Computed properties of Mn9InGa2 (P-62m)

This crystal was built from Mn3Ga (P-6m2) by replacing 33.3% of the Ga by In in an ordered pattern.

How was it computed?
We optimised the atoms and lattice with plane-wave PBEsol in Quantum ESPRESSO, keeping the symmetry. We then ran r2SCAN (VASP) on the result. For comparison we relaxed it with the machine-learned potential PET-OMat-S.

Computing times, on virtual CPUs of a shared server
Method | k-points | Work | Runs | Total CPU time
r2SCAN (VASP) | 8×8×4 | 3 cells of 12 atoms, fixed geometry | 11 | 4.6 h
PET-OMat-S | n/a | 3 cells of 12 atoms, relaxed, some with phonons and elastic constants | 48 | 0.4 min
This crystal was computed as one of a series. A total includes any relaxation, mostly from another method's geometry, and further runs for band edges, spin states, other properties or references, whose cells and meshes can differ.

The density of states is a broadened average over interpolated bands, and can be 20% or more from the value at the Fermi level itself. The formation energy's elemental references include antiferromagnetic fcc Mn. The spins were started parallel, and another order may lie lower.

Where are the atoms?
data_Mn9InGa2
_symmetry_space_group_name_H-M 'P-62m'
_symmetry_Int_Tables_number 189
_cell_length_a 4.503
_cell_length_b 4.503
_cell_length_c 8.081
_cell_angle_alpha 90
_cell_angle_beta 90
_cell_angle_gamma 120
loop_
_atom_site_label
_atom_site_fract_x
_atom_site_fract_y
_atom_site_fract_z
Mn1 0 0 0.5
Mn2 0.3333 0.6667 0.5
Mn3 0 0.3397 0.268
In1 0 0 0
Ga1 0.3333 0.6667 0

What is known of its stability?
At 0 K, PET-OMat-S finds no imaginary vibration in a supercell of 48 atoms. In PBEsol it is unstable against its elements.

What does the calculation predict?
Property | Method and value
Formation energy (eV/atom) | PET-OMat-S gives 0.150
Spin moment per atom (μB) | r2SCAN gives 2.14
Volume per atom (Å³) | PET-OMat-S gives 12.69
Bulk modulus (GPa) | PET-OMat-S gives 70
Density of states within 0.4 eV of E_F (states/eV per atom) | r2SCAN gives 1.03